Computed properties of SnGe3Si8 (Cm)

The starting structure is that of Si (P6_3/mmc), with 1/4 of the Si replaced by Ge and 1/12 of the Si replaced by Sn in one ordered arrangement.

How was it computed?
PBE: plane-wave DFT (our DFT code), gave the structure
HSE06: hybrid DFT (VASP), at the PBE geometry
PET-OMat-S: machine-learned potential, relaxed for itself
r2SCAN: meta-GGA DFT (our DFT code), relaxed for itself

Computing times, on virtual CPUs of a shared Intel Xeon (Granite Rapids) server
Method | k-points | One run
PBE (our DFT code) | 9×5×3 | 4.2 min on 1 CPU
r2SCAN (our DFT code) | 9×5×3 | 2.8 min on 2 CPUs
HSE06 (VASP) | 5×3×2 | not given
PET-OMat-S | n/a | under 1 s on 1 CPU
One run is the wall time to compute the 12-atom cell from scratch, at fixed geometry with those k-points, plus any analysis of its bands, orbitals and charges, which differs between methods.

Where are the atoms?
The crystal is monoclinic (Cm). Its primitive cell in POSCAR format:
SnGe3Si8
1.0
0 -3.9605 0
0.0012 0 6.5447
-10.3183 1.9802 -0.0019
Si Ge Sn
8 3 1
Direct
0.1201 0.9282 0.2402
0.1134 0.5694 0.2267
0.7779 0.9343 0.5559
0.7777 0.5658 0.5555
0.2261 0.0575 0.4521
0.4362 0.9302 0.8724
0.442 0.5666 0.8839
0.8856 0.0561 0.7712
0.5549 0.4644 0.1098
0.223 0.4331 0.4461
0.8881 0.4324 0.7761
0.555 0.0621 0.11

What does the calculation predict?
Property | Method and value
Band gap (eV) | PBE gives 0.19, HSE06 gives 0.73, r2SCAN gives 0.35
Formation energy (eV/atom) | PBE gives 0.063, PET-OMat-S gives 0.058
Volume per atom (Å³) | PBE gives 22.29, PET-OMat-S gives 22.28, r2SCAN gives 21.79
Bulk modulus (GPa) | PET-OMat-S gives 74

The PBE gap is so narrow that the bands may be crossed or inverted.

What is known of its stability?
At 0 K, PBE finds no imaginary vibration at the zone centre. In PBE it is unstable against its elements.